Crystal record: CaGa2Se4 (I-4)

This crystal was built from CdGa2Se4 (I-4) by replacing Cd by Ca.

How was it computed?
r2SCAN: meta-GGA DFT (VASP), gave the structure
HSE06@PBE: hybrid DFT (GPAW), at the r2SCAN geometry
PBEsol: plane-wave DFT (GPAW), relaxed for itself

Computing times, on virtual CPUs of a shared server
Method | k-points | One run
r2SCAN (VASP) | 6×6×6 | not given
r2SCAN (GPAW) | 6×6×6 | 2.4 min on 4 CPUs
PBEsol (GPAW) | 6×6×6 | 2 min on 2 CPUs
GLLB-SC (GPAW) | 6×6×6 | 2.3 min on 2 CPUs
HSE06@PBE (GPAW) | 4×4×4 | 3.7 min on 2 CPUs
One run is the wall time to compute the 7-atom cell from scratch, at fixed geometry with those k-points, plus any analysis of its bands, orbitals and charges, which differs between methods.

The cell's proportions changed by 52% as it relaxed.

Where are the atoms?
The crystal is tetragonal (I-4). Its primitive cell in POSCAR format:
CaGa2Se4
1.0
-3.3046 3.3046 4.2771
3.3046 -3.3046 4.2771
3.3046 3.3046 -4.2771
Ga Se Ca
2 4 1
Direct
0.75 0.25 0.5
0.5 0.5 0
0.4476 0.4282 0.5698
0.8583 0.8778 0.4302
0.1222 0.5524 0.9806
0.5718 0.1417 0.0194
0 0 0

Ca has 4 Se at 2.97 Å; Ga has 4 Se at 2.40 to 2.42 Å.

What does the calculation predict?
Property | r2SCAN | HSE06@PBE | PBEsol
Band gap (eV) | 2.79 | 3.15 | 2.11
Formation energy (eV/atom) | −1.127 | n/a | −0.945
Volume per atom (Å³) | 26.69 | n/a | 25.55
Bulk modulus (GPa) | n/a | n/a | 29
Harmonic-mean electron mass (m_e) | 0.278 | n/a | 0.237
Harmonic-mean hole mass (m_e) | 1.08 | n/a | n/a

In r2SCAN the gap is direct; the valence edge is mainly Se p; the conduction edge is mainly Ga s, Se p and Se s. Local-orbital PW91 in the program SIESTA disagrees on the harmonic-mean hole mass, giving 1.92 m_e.

What is known of its stability?
At 0 K, PBEsol finds no imaginary vibration at the zone centre.